Computed properties of Co6Pd (C2/m)

The starting structure is that of Co (Fm-3m), with 1/7 of the Co replaced by Pd in one ordered arrangement.

We optimised the atoms and lattice with plane-wave PBEsol in VASP, keeping the symmetry. For comparison we relaxed it with the machine-learned potential PET-OMat-S.

Computing times, on virtual CPUs of a shared server
Method | k-points | One run
PBEsol (VASP) | 12×12×7 | 2.9 min on 8 CPUs
PET-OMat-S | n/a | under 1 s on 1 CPU
One run is the wall time to compute the 7-atom cell from scratch, at fixed geometry with those k-points, plus any analysis of its bands, orbitals and charges, which differs between methods.

The density of states is a broadened average over interpolated bands, and can be 20% or more from the value at the Fermi level itself. The spins were started parallel, and another order may lie lower.

Formation energy (eV/atom): PBEsol gives 0.056, PET-OMat-S gives 0.044
Spin moment per atom (μB): PBEsol gives 1.47
Volume per atom (Å³): PBEsol gives 11.05, PET-OMat-S gives 11.58
Bulk modulus (GPa): PET-OMat-S gives 171
Density of states at E_F (states/eV per atom): PBEsol gives 1.06

It has no band gap in PBEsol, and the states at the Fermi level are mainly Co d. The force field MEAM disagrees on the bulk modulus, giving 235 GPa.

At 0 K, PET-OMat-S finds no imaginary vibration in a supercell of 56 atoms. In PBEsol it is unstable against its elements.

The crystal is monoclinic (C2/m). Its primitive cell in fractional coordinates:
a, b, c = 4.331, 4.331, 5.591 Å; α, β, γ = 97.3°, 97.3°, 48.18°
Co 0.7836 0.7836 0.845
Co 0.0748 0.0748 0.7034
Co 0.3561 0.3561 0.563
Co 0.6439 0.6439 0.437
Co 0.9252 0.9252 0.2966
Co 0.2164 0.2164 0.155
Pd 0.5 0.5 0